Relaxed structures: ScSbTe

One point defect at a time was put into ScSbTe: Sb vacancy; N interstitial. The perfect cell has 30 atoms. Its lattice was held, and the atoms relaxed.

ScSbTe (I4/mmm), relaxed in r2SCAN:
{"group": "I4/mmm", "cell": {"a": 4.149, "c": 17.955}, "sites": [["Sb", "4c", 0, 0.5, 0], ["Sc", "4e", 0, 0, 0.1398], ["Te", "4e", 0, 0, 0.3109]]}

ScSbTe (I4/mmm), relaxed in PBEsol:
{"group": "I4/mmm", "cell": {"a": 4.105, "c": 17.619}, "sites": [["Sb", "4c", 0, 0.5, 0], ["Sc", "4e", 0, 0, 0.1385], ["Te", "4e", 0, 0, 0.3105]]}

A neutral Sb vacancy in ScSbTe (I4/mmm), 30-atom cell, relaxed in r2SCAN:
{"group": "C2/m", "cell": {"a": 13.122, "b": 17.955, "c": 9.278, "beta": 135.0}, "sites": [["Sb", "2d", 0, 0.5, 0.5], ["Sb", "4i", 0.0871, 0.5, 0.9092], ["Sb", "4i", 0.0945, 0, 0.8483], ["Sb", "4i", 0.1876, 0, 0.2614], ["Sb", "4i", 0.2361, 0, 0.6414], ["Sc", "4g", 0, 0.3593, 0], ["Sc", "8j", 0.1006, 0.1432, 0.3919], ["Sc", "8j", 0.1982, 0.3623, 0.802], ["Te", "4g", 0, 0.1894, 0], ["Te", "8j", 0.1009, 0.3132, 0.4009], ["Te", "8j", 0.199, 0.1903, 0.7969]]}

A neutral Sb vacancy in ScSbTe (I4/mmm), 30-atom cell, relaxed in PBEsol:
{"group": "C2/m", "cell": {"a": 12.98, "b": 17.619, "c": 9.178, "beta": 135.0}, "sites": [["Sb", "2d", 0, 0.5, 0.5], ["Sb", "4i", 0.0832, 0.5, 0.9024], ["Sb", "4i", 0.0971, 0, 0.8477], ["Sb", "4i", 0.1843, 0, 0.2601], ["Sb", "4i", 0.2391, 0, 0.6476], ["Sc", "4g", 0, 0.3605, 0], ["Sc", "8j", 0.1006, 0.1425, 0.3915], ["Sc", "8j", 0.1984, 0.3639, 0.8036], ["Te", "4g", 0, 0.1899, 0], ["Te", "8j", 0.1011, 0.3129, 0.4019], ["Te", "8j", 0.1994, 0.1911, 0.7972]]}

A neutral N interstitial in ScSbTe (I4/mmm), 30-atom cell, relaxed in r2SCAN:
31
Lattice="-4.1494 -8.2989 0 8.2989 -4.1494 0 -2.0747 6.2242 8.9775" pbc="T T T"
Sb 2.147 -8.318 0.083
Sb -2.015 -4.144 0.06
Sb 2.165 -4.099 0.108
Sb 6.274 -4.119 0.09
Sb -1.942 -8.333 0.158
Sc 4.225 -8.179 2.514
Sc -0.036 -4.19 2.537
Sc 0.071 -0.069 2.51
Sc 4.124 -3.975 2.646
Sc 0.026 -8.427 2.669
N 4.73 -2.056 2.666
Te -2.08 -6.215 3.394
Te 2.05 -6.244 3.432
Te -2.086 -2.019 3.393
Te 1.859 -2.132 3.5
Te 6.585 -2.055 3.537
Te 0.031 -4.175 5.6
Te -4.113 -4.108 5.618
Te 4.182 -4.1 5.635
Te 4.182 -0.068 5.639
Te 0.033 -0.004 5.619
Sc -2.041 -2.013 6.391
Sc 2.09 2.011 6.392
Sc 2.082 -6.237 6.498
Sc 2.077 -2.091 6.534
Sc -2.039 2.069 6.575
Sb -1.942 -4.166 8.496
Sb 2.199 -4.19 8.936
Sb 2.183 -0.003 8.941
Sb -1.955 4.151 8.946
Sb -1.943 -0.011 8.956

A neutral N interstitial in ScSbTe (I4/mmm), 30-atom cell, relaxed in PBEsol:
31
Lattice="-4.1046 -8.2092 0 8.2092 -4.1046 0 -2.0523 6.1569 8.8094" pbc="T T T"
Sb 0.094 -6.156 0.015
Sb -1.99 -4.104 0.042
Sb -1.942 -8.243 0.099
Sb 2.127 -8.226 0.065
Sb 2.127 -4.078 0.097
Sb 6.213 -4.09 0.082
Sc 4.2 -8.109 2.438
Sc 0.084 -0.066 2.429
Sc -0.022 -4.132 2.472
Sc 4.115 -4.002 2.544
N 4.611 -2.027 2.509
Sc 0.046 -8.263 2.55
Te -2.045 -6.151 3.345
Te -2.045 -2.01 3.35
Te 2.059 -6.162 3.383
Te 1.869 -2.102 3.443
Te 6.479 -2.029 3.438
Te -4.057 -4.095 5.535
Te 0.027 -4.119 5.522
Te 4.138 -4.058 5.52
Te 4.147 -0.056 5.518
Te 0.029 0.002 5.496
Sc -2.02 -1.963 6.331
Sc 2.087 1.956 6.328
Sc 2.079 -6.168 6.418
Sc 2.068 -2.066 6.435
Sc -2.022 2.058 6.464
Sb -1.944 -4.125 8.417
Sb 2.155 -4.132 8.797
Sb 2.138 -0.005 8.794
Sb -1.968 4.106 8.801
